Computed properties of MgY2Rh3 (P-3m1)

The starting structure is a calculated one from the Alexandria database (agm005709627).

How was it computed?
Our DFT code relaxed the cell in r2SCAN, with our DFT code's soft PAW datasets, plane waves to 500 eV, Gaussian smearing of 0.1 eV. That geometry also served for the hybrid HSE06 (our DFT code). A copy was also relaxed with PBEsol (our DFT code) and the machine-learned potential PET-OMat-S.

Computing times, on virtual CPUs of a shared AMD EPYC server
Method | k-points | One run
r2SCAN (our DFT code) | 8×8×3 | 63 s on 1 CPU
r2SCAN (VASP) | 8×8×3 | not given
PBEsol (our DFT code) | 8×8×3 | 35 s on 1 CPU
r2SCAN+SOC (our DFT code) | 8×8×3 | 80 s on 2 CPUs
HSE06 (our DFT code) | 8×8×3 | 2.3 min on 8 CPUs
HISS (our DFT code) | 8×8×3 | 60 s on 8 CPUs
PET-OMat-S | n/a | under 1 s on 1 CPU
One run is the wall time to compute the 12-atom cell from scratch, at fixed geometry with those k-points, plus any analysis of its bands, orbitals and charges, which differs between methods.

HSE06 tends to make a metal's bands too wide and its moments too large, so a GGA is often nearer to measurement. The density of states is a broadened average over interpolated bands, and can be 20% or more from the value at the Fermi level itself.

Where are the atoms?
The crystal is trigonal (P-3m1). Its primitive cell in extended XYZ format, in Å:
12
Lattice="2.3454 -4.0623 0 2.3454 4.0623 0 0 0 11.5033" pbc="T T T"
Mg 2.345 -1.354 7.62
Mg 2.345 1.354 3.884
Y 0 0 0
Y 0 0 5.752
Y 2.345 -1.354 2.084
Y 2.345 1.354 9.42
Rh 0 0 2.926
Rh 0 0 8.577
Rh 2.345 -1.354 4.844
Rh 2.345 1.354 6.66
Rh 2.345 -1.354 10.5
Rh 2.345 1.354 1.003

What does the calculation predict?
Property | r2SCAN | HSE06 | PBEsol | PET-OMat-S
Formation energy (eV/atom) | −0.781 | n/a | −0.700 | −0.733
Volume per atom (Å³) | 18.27 | n/a | 17.82 | 18.59
Bulk modulus (GPa) | n/a | n/a | 121 | 106
Density of states within 0.4 eV of E_F (states/eV per atom) | 0.34 | 0.26 | 0.35 | n/a
Shear modulus (GPa) | n/a | n/a | 48 | 40
Debye temperature from elasticity (K) | n/a | n/a | 313 | 289
Highest phonon at Γ (cm⁻¹) | n/a | n/a | 265 | 249

It has no band gap in r2SCAN. It has none in HSE06 or HISS either.

What is known of its stability?
At 0 K, PBEsol finds no imaginary vibration at the zone centre.